Relaxed structures: MnBi2Te4

In MnBi2Te4, one Mn atom in 4 was replaced by Cu or Pb. All runs used one cell of 28 atoms, in which the atoms and the lattice relaxed.

Cu substituting for Mn in MnBi2Te4 (R-3m), 1 in 4, spin-polarized, relaxed in PBE+D3(BJ) (VASP):
{"group": "R-3m", "cell": {"a": 8.501, "c": 40.149}, "sites": [["Bi", "6c", 0, 0, 0.4198], ["Bi", "18h", 0.0011, 0.5005, 0.5763], ["Cu", "3a", 0, 0, 0], ["Mn", "9e", 0, 0.5, 0], ["Te", "6c", 0, 0, 0.1353], ["Te", "6c", 0, 0, 0.2963], ["Te", "18h", 0.004, 0.502, 0.7026], ["Te", "18h", 0.004, 0.502, 0.1339]]}

Pb substituting for Mn in MnBi2Te4 (R-3m), 1 in 4, spin-polarized, relaxed in PBE+D3(BJ) (VASP):
{"group": "R-3m", "cell": {"a": 8.659, "c": 40.392}, "sites": [["Bi", "6c", 0, 0, 0.4273], ["Bi", "18h", 0.0021, 0.501, 0.4233], ["Mn", "9e", 0, 0.5, 0], ["Pb", "3a", 0, 0, 0], ["Te", "6c", 0, 0, 0.1324], ["Te", "6c", 0, 0, 0.2964], ["Te", "18h", 0.008, 0.504, 0.8651], ["Te", "18h", 0.0248, 0.5124, 0.2936]]}
